Relaxed structures: Zn7Al

Films of Zn7Al with (100) faces were cut to different thicknesses. Each has the bulk's composition, and bare surfaces. The in-plane lattice was held at the bulk's, and all atoms relaxed.

Zn7Al (I4/mmm), relaxed in PBEsol:
{"group": "I4/mmm", "cell": {"a": 3.867, "c": 15.453}, "sites": [["Al", "2b", 0, 0, 0.5], ["Zn", "2a", 0, 0, 0], ["Zn", "4e", 0, 0, 0.2504], ["Zn", "8g", 0, 0.5, 0.1267]]}

Zn7Al (I4/mmm), relaxed in r2SCAN+D3(BJ):
{"group": "I4/mmm", "cell": {"a": 3.847, "c": 15.38}, "sites": [["Al", "2b", 0, 0, 0.5], ["Zn", "2a", 0, 0, 0], ["Zn", "4e", 0, 0, 0.2503], ["Zn", "8g", 0, 0.5, 0.1263]]}

The (100) surface of Zn7Al (I4/mmm), 3.9 Å film, relaxed in r2SCAN:
16
Lattice="15.5074 0 0 0 3.8787 0 0 0 14.9336" pbc="T T F"
Zn 1.987 0 6.435
Zn 13.521 0 6.435
Al 0 1.939 6.364
Zn 3.936 1.939 6.541
Zn 11.571 1.939 6.541
Zn 5.823 0 6.644
Zn 9.685 0 6.644
Zn 7.754 1.939 6.687
Zn 0 0 8.247
Zn 1.931 1.939 8.29
Zn 13.577 1.939 8.29
Zn 3.817 0 8.393
Zn 11.69 0 8.393
Zn 5.767 1.939 8.499
Zn 9.74 1.939 8.499
Al 7.754 0 8.57

The (100) surface of Zn7Al (I4/mmm), 3.9 Å film, relaxed in PBEsol:
16
Lattice="15.4527 0 0 0 3.8675 0 0 0 14.9336" pbc="T T F"
Al 0 1.934 6.344
Zn 1.983 0 6.427
Zn 13.47 0 6.427
Zn 3.914 1.934 6.537
Zn 11.538 1.934 6.537
Zn 5.815 0 6.633
Zn 9.638 0 6.633
Zn 7.726 1.934 6.68
Zn 0 0 8.253
Zn 1.911 1.934 8.3
Zn 13.541 1.934 8.3
Zn 3.812 0 8.397
Zn 11.641 0 8.397
Zn 5.744 1.934 8.506
Zn 9.709 1.934 8.506
Al 7.726 0 8.59

The (100) surface of Zn7Al (I4/mmm), 3.9 Å film, relaxed in r2SCAN+D3(BJ):
16
Lattice="15.3834 0 0 0 3.8474 0 0 0 14.9336" pbc="T T F"
Al 0 1.924 6.316
Zn 1.956 0 6.386
Zn 13.428 0 6.386
Zn 3.909 1.924 6.526
Zn 11.475 1.924 6.526
Zn 5.813 0 6.631
Zn 9.571 0 6.631
Zn 7.692 1.924 6.666
Zn 0 0 8.268
Zn 1.879 1.924 8.302
Zn 13.505 1.924 8.302
Zn 3.783 0 8.407
Zn 11.601 0 8.407
Zn 5.736 1.924 8.548
Zn 9.647 1.924 8.548
Al 7.692 0 8.617

The (100) surface of Zn7Al (I4/mmm), 5.8 Å film, relaxed in r2SCAN:
24
Lattice="15.5074 0 0 0 3.8787 0 0 0 16.8672" pbc="T T F"
Zn 1.983 0 6.547
Zn 5.8 0 6.533
Zn 9.708 0 6.533
Zn 13.524 0 6.547
Al 0 1.939 6.451
Zn 7.754 1.939 6.519
Zn 3.886 1.939 6.56
Zn 11.622 1.939 6.56
Zn 0 0 8.434
Zn 3.888 0 8.434
Al 7.754 0 8.434
Zn 11.62 0 8.434
Zn 1.932 1.939 8.434
Zn 5.814 1.939 8.434
Zn 9.694 1.939 8.434
Zn 13.575 1.939 8.434
Zn 1.983 0 10.32
Zn 5.8 0 10.335
Zn 9.708 0 10.335
Zn 13.524 0 10.32
Zn 3.886 1.939 10.307
Zn 7.754 1.939 10.348
Zn 11.622 1.939 10.307
Al 0 1.939 10.416

The (100) surface of Zn7Al (I4/mmm), 5.8 Å film, relaxed in PBEsol:
24
Lattice="15.4527 0 0 0 3.8675 0 0 0 16.8672" pbc="T T F"
Zn 5.779 0 6.528
Zn 9.673 0 6.528
Al 0 1.934 6.454
Zn 7.726 1.934 6.515
Zn 1.986 0 6.554
Zn 13.467 0 6.554
Zn 3.873 1.934 6.559
Zn 11.58 1.934 6.559
Zn 0 0 8.434
Zn 3.885 0 8.434
Al 7.726 0 8.434
Zn 11.568 0 8.434
Zn 1.932 1.934 8.434
Zn 5.791 1.934 8.434
Zn 9.662 1.934 8.434
Zn 13.521 1.934 8.434
Zn 1.986 0 10.313
Zn 5.779 0 10.339
Zn 9.673 0 10.339
Zn 13.467 0 10.313
Zn 3.873 1.934 10.308
Zn 11.58 1.934 10.308
Al 0 1.934 10.413
Zn 7.726 1.934 10.352

The (100) surface of Zn7Al (I4/mmm), 5.8 Å film, relaxed in r2SCAN+D3(BJ):
24
Lattice="15.3834 0 0 0 3.8474 0 0 0 16.8672" pbc="T T F"
Al 0 1.924 6.445
Zn 1.967 0 6.546
Zn 5.754 0 6.533
Zn 9.629 0 6.533
Zn 13.416 0 6.546
Zn 7.692 1.924 6.519
Zn 3.855 1.924 6.561
Zn 11.529 1.924 6.561
Zn 0 0 8.434
Zn 3.856 0 8.434
Al 7.692 0 8.434
Zn 11.527 0 8.434
Zn 1.914 1.924 8.434
Zn 5.765 1.924 8.434
Zn 9.619 1.924 8.434
Zn 13.47 1.924 8.434
Zn 1.967 0 10.321
Zn 5.754 0 10.334
Zn 9.629 0 10.334
Zn 13.416 0 10.321
Zn 3.855 1.924 10.306
Zn 7.692 1.924 10.348
Zn 11.529 1.924 10.306
Al 0 1.924 10.423

The (100) surface of Zn7Al (I4/mmm), 7.7 Å film, relaxed in r2SCAN:
32
Lattice="15.5074 0 0 0 3.8787 0 0 0 18.8008" pbc="T T F"
Al 0 1.939 6.318
Zn 1.951 0 6.457
Zn 13.557 0 6.457
Zn 5.835 0 6.577
Zn 9.673 0 6.577
Zn 3.923 1.939 6.572
Zn 7.754 1.939 6.569
Zn 11.584 1.939 6.572
Zn 0 0 8.345
Zn 1.915 1.939 8.377
Zn 13.593 1.939 8.377
Zn 3.879 0 8.464
Al 7.754 0 8.5
Zn 11.629 0 8.464
Zn 5.834 1.939 8.52
Zn 9.673 1.939 8.52
Zn 1.919 0 10.281
Zn 13.588 0 10.281
Al 0 1.939 10.301
Zn 3.875 1.939 10.337
Zn 11.633 1.939 10.337
Zn 5.839 0 10.424
Zn 9.668 0 10.424
Zn 7.754 1.939 10.456
Zn 0 0 12.232
Zn 3.831 0 12.229
Zn 11.677 0 12.229
Zn 1.919 1.939 12.224
Zn 13.588 1.939 12.224
Zn 5.803 1.939 12.344
Zn 9.704 1.939 12.344
Al 7.754 0 12.483

The (100) surface of Zn7Al (I4/mmm), 7.7 Å film, relaxed in PBEsol:
32
Lattice="15.4527 0 0 0 3.8675 0 0 0 18.8008" pbc="T T F"
Al 0 1.934 6.317
Zn 1.966 0 6.451
Zn 5.808 0 6.503
Zn 9.644 0 6.503
Zn 13.487 0 6.451
Zn 3.9 1.934 6.526
Zn 7.726 1.934 6.484
Zn 11.553 1.934 6.526
Zn 0 0 8.362
Zn 1.916 1.934 8.394
Zn 13.537 1.934 8.394
Zn 3.876 0 8.454
Al 7.726 0 8.459
Zn 11.577 0 8.454
Zn 5.8 1.934 8.488
Zn 9.653 1.934 8.488
Zn 1.926 0 10.313
Zn 13.526 0 10.313
Al 0 1.934 10.342
Zn 3.851 1.934 10.347
Zn 11.602 1.934 10.347
Zn 5.81 0 10.406
Zn 9.642 0 10.406
Zn 7.726 1.934 10.439
Zn 0 0 12.317
Zn 3.827 0 12.275
Zn 11.626 0 12.275
Zn 1.918 1.934 12.297
Zn 5.76 1.934 12.35
Zn 9.692 1.934 12.35
Zn 13.535 1.934 12.297
Al 7.726 0 12.484

The (100) surface of Zn7Al (I4/mmm), 7.7 Å film, relaxed in r2SCAN+D3(BJ):
32
Lattice="15.3834 0 0 0 3.8474 0 0 0 18.8008" pbc="T T F"
Al 0 1.924 6.301
Zn 1.956 0 6.438
Zn 13.427 0 6.438
Zn 5.804 0 6.534
Zn 9.58 0 6.534
Zn 3.896 1.924 6.537
Zn 7.692 1.924 6.53
Zn 11.487 1.924 6.537
Zn 0 0 8.335
Zn 1.904 1.924 8.376
Zn 13.479 1.924 8.376
Zn 3.857 0 8.457
Al 7.692 0 8.497
Zn 11.526 0 8.457
Zn 5.785 1.924 8.514
Zn 9.599 1.924 8.514
Zn 1.907 0 10.287
Zn 13.476 0 10.287
Al 0 1.924 10.303
Zn 3.835 1.924 10.343
Zn 11.549 1.924 10.343
Zn 5.787 0 10.424
Zn 9.596 0 10.424
Zn 7.692 1.924 10.466
Zn 0 0 12.271
Zn 3.796 0 12.264
Zn 11.588 0 12.264
Zn 1.888 1.924 12.267
Zn 13.495 1.924 12.267
Zn 5.735 1.924 12.363
Zn 9.648 1.924 12.363
Al 7.692 0 12.5

The (100) surface of Zn7Al (I4/mmm), 9.7 Å film, relaxed in r2SCAN:
40
Lattice="15.5074 0 0 0 3.8787 0 0 0 20.7344" pbc="T T F"
Al 0 1.939 6.371
Zn 1.98 0 6.505
Zn 13.527 0 6.505
Zn 7.754 1.939 6.515
Zn 5.779 0 6.551
Zn 9.729 0 6.551
Zn 3.866 1.939 6.578
Zn 11.641 1.939 6.578
Zn 0 0 8.397
Al 7.754 0 8.433
Zn 1.912 1.939 8.447
Zn 13.595 1.939 8.447
Zn 3.856 0 8.493
Zn 11.652 0 8.493
Zn 5.8 1.939 8.479
Zn 9.708 1.939 8.479
Zn 1.916 0 10.367
Zn 5.807 0 10.367
Zn 9.701 0 10.367
Zn 13.591 0 10.367
Al 0 1.939 10.367
Zn 3.844 1.939 10.367
Zn 7.754 1.939 10.367
Zn 11.663 1.939 10.367
Zn 3.856 0 12.241
Zn 11.652 0 12.241
Zn 0 0 12.338
Al 7.754 0 12.301
Zn 1.912 1.939 12.287
Zn 5.8 1.939 12.255
Zn 9.708 1.939 12.255
Zn 13.595 1.939 12.287
Zn 1.98 0 14.23
Zn 5.779 0 14.184
Zn 9.729 0 14.184
Zn 13.527 0 14.23
Zn 3.866 1.939 14.157
Zn 7.754 1.939 14.22
Zn 11.641 1.939 14.157
Al 0 1.939 14.364

The (100) surface of Zn7Al (I4/mmm), 9.7 Å film, relaxed in PBEsol:
40
Lattice="15.4527 0 0 0 3.8675 0 0 0 20.7344" pbc="T T F"
Al 0 1.934 6.387
Zn 1.982 0 6.528
Zn 13.47 0 6.528
Zn 7.726 1.934 6.53
Zn 5.756 0 6.56
Zn 9.697 0 6.56
Zn 3.853 1.934 6.578
Zn 11.6 1.934 6.578
Zn 0 0 8.409
Al 7.726 0 8.445
Zn 3.848 0 8.5
Zn 11.605 0 8.5
Zn 1.916 1.934 8.458
Zn 5.771 1.934 8.489
Zn 9.682 1.934 8.489
Zn 13.537 1.934 8.458
Zn 1.919 0 10.367
Zn 5.777 0 10.367
Zn 9.676 0 10.367
Zn 13.533 0 10.367
Al 0 1.934 10.367
Zn 3.827 1.934 10.367
Zn 7.726 1.934 10.367
Zn 11.625 1.934 10.367
Zn 3.848 0 12.235
Zn 11.605 0 12.235
Zn 5.771 1.934 12.246
Zn 9.682 1.934 12.246
Zn 0 0 12.325
Al 7.726 0 12.289
Zn 1.916 1.934 12.276
Zn 13.537 1.934 12.276
Zn 1.982 0 14.206
Zn 5.756 0 14.175
Zn 9.697 0 14.175
Zn 13.47 0 14.206
Zn 3.853 1.934 14.157
Zn 7.726 1.934 14.205
Zn 11.6 1.934 14.157
Al 0 1.934 14.347

The (100) surface of Zn7Al (I4/mmm), 9.7 Å film, relaxed in r2SCAN+D3(BJ):
40
Lattice="15.3834 0 0 0 3.8474 0 0 0 20.7344" pbc="T T F"
Al 0 1.924 6.373
Zn 1.964 0 6.509
Zn 13.42 0 6.509
Zn 7.692 1.924 6.519
Zn 5.735 0 6.55
Zn 9.648 0 6.55
Zn 3.837 1.924 6.577
Zn 11.546 1.924 6.577
Zn 0 0 8.405
Al 7.692 0 8.438
Zn 1.897 1.924 8.449
Zn 13.486 1.924 8.449
Zn 3.826 0 8.497
Zn 11.557 0 8.497
Zn 5.754 1.924 8.483
Zn 9.629 1.924 8.483
Zn 1.901 0 10.367
Zn 5.763 0 10.367
Zn 9.621 0 10.367
Zn 13.482 0 10.367
Al 0 1.924 10.367
Zn 3.815 1.924 10.367
Zn 7.692 1.924 10.367
Zn 11.569 1.924 10.367
Zn 3.826 0 12.237
Zn 11.557 0 12.237
Zn 0 0 12.329
Al 7.692 0 12.297
Zn 1.897 1.924 12.285
Zn 5.754 1.924 12.252
Zn 9.629 1.924 12.252
Zn 13.486 1.924 12.285
Zn 1.964 0 14.225
Zn 5.735 0 14.184
Zn 9.648 0 14.184
Zn 13.42 0 14.225
Zn 3.837 1.924 14.157
Zn 7.692 1.924 14.215
Zn 11.546 1.924 14.157
Al 0 1.924 14.361
